Relaxed structures: Cu2InGaO4

Biaxial strain was applied to Cu2InGaO4 in the (10-10) plane. Positive strain is tensile. The atoms and the rest of the lattice relaxed, so that the only stress is the imposed one.

Cu2InGaO4 (P-3m1), -2% biaxial strain in the (10-10) plane, relaxed in PBE (VASP):
{"group": "C2/m", "cell": {"a": 5.645, "b": 3.126, "c": 11.442, "beta": 90.23}, "sites": [["Cu", "4i", 0.1653, 0.5, 0.2418], ["Ga", "2a", 0, 0, 0], ["In", "2c", 0, 0, 0.5], ["O", "4i", 0.1639, 0.5, 0.0815], ["O", "4i", 0.1699, 0.5, 0.4021]]}

Cu2InGaO4 (P-3m1), -1% biaxial strain in the (10-10) plane, relaxed in PBE (VASP):
{"group": "C2/m", "cell": {"a": 5.582, "b": 3.158, "c": 11.558, "beta": 90.17}, "sites": [["Cu", "4i", 0.1661, 0.5, 0.2419], ["Ga", "2a", 0, 0, 0], ["In", "2c", 0, 0, 0.5], ["O", "4i", 0.1655, 0.5, 0.082], ["O", "4i", 0.1681, 0.5, 0.4016]]}

Cu2InGaO4 (P-3m1), +1% biaxial strain in the (10-10) plane, relaxed in PBE (VASP):
{"group": "C2/m", "cell": {"a": 5.47, "b": 3.222, "c": 11.792, "beta": 90.21}, "sites": [["Cu", "4i", 0.1674, 0.5, 0.758], ["Ga", "2a", 0, 0, 0], ["In", "2c", 0, 0, 0.5], ["O", "4i", 0.1655, 0.5, 0.5989], ["O", "4i", 0.1678, 0.5, 0.9171]]}

Cu2InGaO4 (P-3m1), +2% biaxial strain in the (10-10) plane, relaxed in PBE (VASP):
{"group": "C2/m", "cell": {"a": 5.419, "b": 3.253, "c": 11.909, "beta": 90.47}, "sites": [["Cu", "4i", 0.1683, 0.5, 0.7578], ["Ga", "2a", 0, 0, 0], ["In", "2c", 0, 0, 0.5], ["O", "4i", 0.1646, 0.5, 0.5992], ["O", "4i", 0.1689, 0.5, 0.9168]]}

Cu2InGaO4 (P-3m1), +2% biaxial strain in the (10-10) plane, other dimensions held, relaxed in PBE (VASP):
{"group": "C2/m", "cell": {"a": 5.525, "b": 3.253, "c": 11.909, "beta": 90.0}, "sites": [["Cu", "4i", 0.1678, 0.5, 0.7577], ["Ga", "2a", 0, 0, 0], ["In", "2c", 0, 0, 0.5], ["O", "4i", 0.1652, 0.5, 0.5985], ["O", "4i", 0.1688, 0.5, 0.917]]}
